Relaxed structures: Hf2TiCrN4

One point defect at a time was put into Hf2TiCrN4: Cr-on-Ti antisite; Cr vacancy. The perfect cell has 32 atoms. Its lattice was held, and the atoms relaxed.

A neutral Cr-on-Ti antisite in Hf2TiCrN4 (I-4m2), 32-atom cell, spin-polarized, relaxed in r2SCAN (doubtful):
{"group": "I-42m", "cell": {"a": 6.238, "c": 17.476}, "sites": [["Cr", "2a", 0, 0, 0], ["Cr", "8i", 0.2485, 0.2485, 0.3755], ["Hf", "4c", 0, 0.5, 0], ["Hf", "4e", 0, 0, 0.2501], ["Hf", "8i", 0.2495, 0.2495, 0.1252], ["N", "4e", 0, 0, 0.123], ["N", "4e", 0, 0, 0.3753], ["N", "8h", 0, 0.5, 0.1257], ["N", "8i", 0.2451, 0.2451, 0.997], ["N", "8i", 0.25, 0.25, 0.2528], ["Ti", "2b", 0, 0, 0.5], ["Ti", "4d", 0, 0.5, 0.25]]}

A neutral Cr-on-Ti antisite in Hf2TiCrN4 (I-4m2), 32-atom cell, spin-polarized, relaxed in PBEsol:
{"group": "I-42m", "cell": {"a": 6.193, "c": 17.243}, "sites": [["Cr", "2a", 0, 0, 0], ["Cr", "8i", 0.2475, 0.2475, 0.374], ["Hf", "4c", 0, 0.5, 0], ["Hf", "4e", 0, 0, 0.2501], ["Hf", "8i", 0.2474, 0.2474, 0.1241], ["N", "4e", 0, 0, 0.1223], ["N", "4e", 0, 0, 0.3768], ["N", "8h", 0, 0.5, 0.1267], ["N", "8i", 0.2489, 0.2489, 0.996], ["N", "8i", 0.25, 0.25, 0.7518], ["Ti", "2b", 0, 0, 0.5], ["Ti", "4d", 0, 0.5, 0.25]]}

A neutral Cr vacancy in Hf2TiCrN4 (I-4m2), 32-atom cell, spin-polarized, relaxed in r2SCAN:
{"group": "I-42m", "cell": {"a": 6.238, "c": 17.476}, "sites": [["Cr", "2b", 0, 0, 0.5], ["Cr", "4d", 0, 0.5, 0.25], ["Hf", "4c", 0, 0.5, 0], ["Hf", "4e", 0, 0, 0.2531], ["Hf", "8i", 0.2449, 0.2449, 0.8788], ["N", "4e", 0, 0, 0.1292], ["N", "4e", 0, 0, 0.3775], ["N", "8h", 0, 0.5, 0.1279], ["N", "8i", 0.2385, 0.2385, 0.5015], ["N", "8i", 0.25, 0.25, 0.7487], ["Ti", "8i", 0.244, 0.244, 0.1198]]}

A neutral Cr vacancy in Hf2TiCrN4 (I-4m2), 32-atom cell, spin-polarized, relaxed in PBEsol:
{"group": "I-42m", "cell": {"a": 6.193, "c": 17.243}, "sites": [["Cr", "2b", 0, 0, 0.5], ["Cr", "4d", 0, 0.5, 0.25], ["Hf", "4c", 0, 0.5, 0], ["Hf", "4e", 0, 0, 0.253], ["Hf", "8i", 0.2459, 0.2459, 0.8778], ["N", "4e", 0, 0, 0.1283], ["N", "4e", 0, 0, 0.3785], ["N", "8h", 0, 0.5, 0.1279], ["N", "8i", 0.2394, 0.2394, 0.5021], ["N", "8i", 0.2499, 0.2499, 0.748], ["Ti", "8i", 0.2462, 0.2462, 0.1218]]}
